Relaxed structures: VO2

The amount of Si in VO2 was varied, by putting it in place of one O atom in cells of 24, 12 and 6 atoms. In each cell the atoms and the lattice relaxed.

Si substituting for O in VO2 (P42/mnm), 6.25% Si, spin-polarized, relaxed in PBEsol (doubtful):
{"group": "Imm2", "cell": {"a": 6.275, "b": 11.387, "c": 6.741}, "sites": [["O", "2a", 0, 0, 0.8354], ["O", "2b", 0, 0.5, 0.2037], ["O", "2b", 0, 0.5, 0.7783], ["O", "4d", 0, 0.2619, 0.2016], ["O", "4d", 0, 0.2627, 0.7789], ["O", "8e", 0.1939, 0.119, 0.4924], ["O", "8e", 0.2136, 0.3765, 0.4994], ["Si", "2a", 0, 0, 0.2107], ["V", "2a", 0, 0, 0.5822], ["V", "2b", 0, 0.5, 0.4867], ["V", "4d", 0, 0.1668, 0.9965], ["V", "4d", 0, 0.2565, 0.5013], ["V", "4d", 0, 0.3922, 0.9896]]}

Si substituting for O in VO2 (P42/mnm), 12.5% Si, spin-polarized, relaxed in PBEsol (doubtful: the cells may differ in a second way, such as a distortion that only some of them made, so their differences needn't come from the stated change):
12
Lattice="1.6245 4.7637 2.5178 1.5802 -4.7637 2.5458 5.505 0.0364 0.0618" pbc="T T T"
O 4.655 -0.76 0.603
V 6.25 -0.021 1.299
V 3.455 2.233 1.362
V 3.186 -1.115 1.533
O 4.937 -3.42 2.047
O 2.483 0.623 1.977
O 5.095 1.343 2.248
O 3.357 3.163 3.079
O 3.442 -1.601 3.263
O 6.044 -0.758 3.27
Si 5.176 0.667 3.819
V 7.913 -0.021 3.927

Si substituting for O in VO2 (P42/mnm), 25% Si, spin-polarized, relaxed in PBEsol:
6
Lattice="-1.4709 0 -2.3241 -0.4358 -5.0411 0.2758 -4.2597 -0.5158 2.6959" pbc="T T T"
V -0.941 -0.243 -1.032
O -2.284 -3.694 -0.182
O -1.015 -1.201 0.642
O -3.856 -1.833 0.813
V -2.169 -2.567 1.373
Si -3.679 -4.354 2.329
